Relaxed structures: CsRbTeSe4

One point defect at a time was put into CsRbTeSe4: Te-on-Se antisite (site 1 of 2); Te-on-Se antisite (site 2 of 2). The perfect cell has 28 atoms. Its lattice was held, and the atoms relaxed.

CsRbTeSe4 (Cm), relaxed in r2SCAN (VASP):
{"group": "Cm", "cell": {"a": 11.526, "b": 8.816, "c": 5.359, "beta": 115.16}, "sites": [["Cs", "2a", 0.1778, 0.5, 0.3359], ["Rb", "2a", 0.3219, 0, 0.6651], ["Se", "4b", 0.0781, 0.2294, 0.7312], ["Se", "4b", 0.4218, 0.2681, 0.2677], ["Te", "2a", 0.0004, 0, 0.0012]]}

CsRbTeSe4 (Cm), relaxed in PBE (CP2K):
{"group": "Cm", "cell": {"a": 11.602, "b": 9.068, "c": 5.483, "beta": 115.01}, "sites": [["Cs", "2a", 0.3185, 0, 0.6581], ["Rb", "2a", 0.1838, 0.5, 0.3426], ["Se", "4b", 0.0753, 0.2291, 0.7326], ["Se", "4b", 0.4239, 0.2723, 0.268], ["Te", "2a", 0.4992, 0.5, 0.9979]]}

A neutral Te-on-Se antisite (site 1 of 2) in CsRbTeSe4 (Cm), 28-atom cell, relaxed in r2SCAN (VASP):
28
Lattice="-2.3186 8.8163 4.8318 -2.3186 -8.8163 4.8318 11.5253 0 0.0948" pbc="T T T"
Te 0.011 0.017 0.026
Se 10.01 -2.053 1.352
Se 10.027 2.056 1.413
Cs 7.092 -0.023 1.666
Rb 7.936 -4.411 3.288
Rb 2.124 -0.081 3.33
Rb 7.915 4.373 3.284
Se -0.84 -2.033 3.526
Se 5.038 -2.326 3.564
Se -0.777 2.027 3.573
Se 5.002 6.414 3.58
Se 4.987 2.333 3.652
Te 3.472 -4.385 4.839
Te 9.187 0.019 4.942
Te 3.455 4.417 4.897
Te 1.808 -6.531 6.074
Se 1.93 -2.376 6.166
Se 7.635 -2.016 6.202
Se 1.919 2.38 6.153
Se 1.958 6.457 6.153
Se 7.707 2.048 6.253
Cs -1.134 -4.309 6.513
Cs 4.708 0.017 6.535
Cs -1.045 4.43 6.466
Rb -0.121 -0.07 7.996
Se -3.152 -1.997 8.36
Se -3.074 2.039 8.414
Se 2.658 2.402 8.4

A neutral Te-on-Se antisite (site 1 of 2) in CsRbTeSe4 (Cm), 28-atom cell, relaxed in PBEsol (GPAW):
28
Lattice="-2.354 8.7369 4.7421 -2.354 -8.7369 4.7421 11.1432 0 -0.1748" pbc="T T T"
Te 0.017 0.015 0.031
Se 9.606 -2.018 1.016
Se 9.631 2.024 1.089
Cs 6.772 -0.017 1.472
Rb 7.633 -4.377 2.998
Rb 7.607 4.322 2.992
Rb 2.02 -0.072 3.16
Se 4.764 -6.359 3.395
Se 4.835 -2.305 3.413
Se 4.802 6.353 3.417
Se -0.853 -2.012 3.483
Se -0.785 2.013 3.543
Se 4.767 2.313 3.472
Te 3.256 -4.334 4.616
Te 8.774 0.02 4.585
Te 3.238 4.367 4.673
Te 1.554 -6.469 5.773
Se 7.197 -1.988 5.77
Se 7.267 2.016 5.832
Se 1.686 -2.371 5.889
Se 1.668 2.363 5.865
Se 1.717 6.391 5.886
Cs 4.357 0.018 6.26
Cs -1.205 4.393 6.311
Cs -1.286 -4.273 6.373
Rb -0.263 -0.076 7.755
Se -3.204 -1.978 8.223
Se -3.125 2.04 8.298

A neutral Te-on-Se antisite (site 1 of 2) in CsRbTeSe4 (Cm), 28-atom cell, relaxed in PBE (CP2K):
28
Lattice="-2.3466 9.0678 4.9558 -2.3466 -9.0678 4.9558 11.6019 0 0.0672" pbc="T T T"
Te 0.023 0.016 0.039
Se 10.098 -2.084 1.351
Se 10.131 2.08 1.428
Cs 7.155 -0.019 1.727
Rb 7.941 -4.542 3.305
Rb 7.897 4.486 3.297
Rb 2.085 -0.071 3.364
Se 4.966 -6.572 3.636
Se 5.037 -2.422 3.649
Se -0.892 -2.074 3.611
Se -0.815 2.067 3.676
Se 4.96 2.414 3.712
Se 5.008 6.587 3.654
Te 3.481 -4.491 4.937
Te -2.361 0.014 4.983
Te 3.475 4.536 5
Te 1.81 -6.709 6.186
Se 1.958 -2.459 6.307
Se 7.703 -2.055 6.333
Se 1.947 2.475 6.284
Se 1.994 6.614 6.301
Se 7.799 2.081 6.414
Cs -1.042 4.563 6.648
Cs -1.13 -4.437 6.714
Cs 4.757 0.03 6.712
Rb -0.183 -0.067 8.172
Se -3.218 -2.046 8.576
Se -3.117 2.082 8.664

A neutral Te-on-Se antisite (site 2 of 2) in CsRbTeSe4 (Cm), 28-atom cell, relaxed in r2SCAN (VASP):
28
Lattice="-2.3186 8.8163 4.8318 -2.3186 -8.8163 4.8318 11.5253 0 0.0948" pbc="T T T"
Se 9.991 -2.045 1.356
Se 10.049 2.058 1.397
Se 4.157 2.281 1.377
Cs 7.073 0.077 1.606
Rb 8.026 -4.496 3.26
Rb 2.12 0.029 3.257
Rb 7.938 4.387 3.287
Se -0.821 -2.018 3.519
Se 4.929 -6.423 3.577
Se -0.79 2.031 3.568
Se 4.956 2.362 3.606
Se 4.995 6.4 3.612
Te 5.058 -2.342 3.654
Te -2.295 8.807 4.835
Te 3.404 -4.444 4.924
Te 9.195 -0.005 4.914
Te 3.458 4.381 4.863
Se 1.913 6.496 6.068
Se 1.934 -2.363 6.2
Se 7.636 -2.049 6.172
Se 7.713 2.039 6.23
Se 1.881 2.369 6.156
Cs -1.049 -4.38 6.473
Cs -1.037 4.447 6.478
Cs 4.69 0.069 6.606
Rb -0.155 -0.017 8.07
Se -3.145 -2.024 8.333
Se -3.07 2.008 8.387

A neutral Te-on-Se antisite (site 2 of 2) in CsRbTeSe4 (Cm), 28-atom cell, relaxed in PBEsol (GPAW):
28
Lattice="-2.354 8.7369 4.7421 -2.354 -8.7369 4.7421 11.1432 0 -0.1748" pbc="T T T"
Te 0.032 -0.011 0.009
Se 9.583 -2.018 1.018
Se 9.65 2.022 1.077
Cs 6.751 0.071 1.42
Rb 7.715 -4.456 2.953
Rb 7.63 4.343 3.004
Rb 2.011 0.026 3.107
Se 4.734 -6.36 3.401
Se 4.742 2.335 3.422
Se 4.79 6.355 3.446
Te 4.86 -2.309 3.496
Se -0.84 -2.001 3.475
Se -0.801 2.015 3.542
Te 8.782 -0.004 4.557
Te 3.228 4.353 4.649
Te 3.183 -4.415 4.71
Se 7.197 -2.033 5.739
Se 7.281 2.004 5.823
Se 1.673 6.419 5.792
Se 1.597 -6.457 5.904
Se 1.694 -2.357 5.917
Se 1.633 2.366 5.869
Cs -1.211 -4.338 6.325
Cs 4.337 0.068 6.312
Cs -1.196 4.414 6.332
Rb -0.303 -0.02 7.81
Se -3.193 -2.005 8.205
Se -3.114 1.993 8.275

A neutral Te-on-Se antisite (site 2 of 2) in CsRbTeSe4 (Cm), 28-atom cell, relaxed in PBE (CP2K):
28
Lattice="-2.3466 9.0678 4.9558 -2.3466 -9.0678 4.9558 11.6019 0 0.0672" pbc="T T T"
Se 10.087 -2.078 1.357
Se 10.16 2.087 1.415
Se 4.221 2.389 1.392
Cs 7.143 0.074 1.654
Rb 8.026 -4.62 3.265
Rb 2.095 0.034 3.285
Rb 7.937 4.509 3.315
Se -0.86 -2.05 3.605
Se 4.935 -6.598 3.655
Se -0.819 2.071 3.672
Se 4.952 2.448 3.685
Se 4.997 6.564 3.705
Te 5.077 -2.408 3.756
Te 9.24 -0.004 5.008
Te 3.458 4.513 4.991
Te -2.328 9.061 4.958
Te 3.42 -4.589 5.056
Se 1.957 6.652 6.225
Se 7.683 -2.087 6.267
Se 1.901 2.458 6.304
Se 1.977 -2.469 6.356
Se 7.778 2.077 6.358
Cs -1.049 -4.498 6.664
Cs -1.026 4.581 6.675
Cs 4.727 0.066 6.77
Rb -0.234 -0.029 8.232
Se -3.243 -2.072 8.52
Se -3.143 2.054 8.601
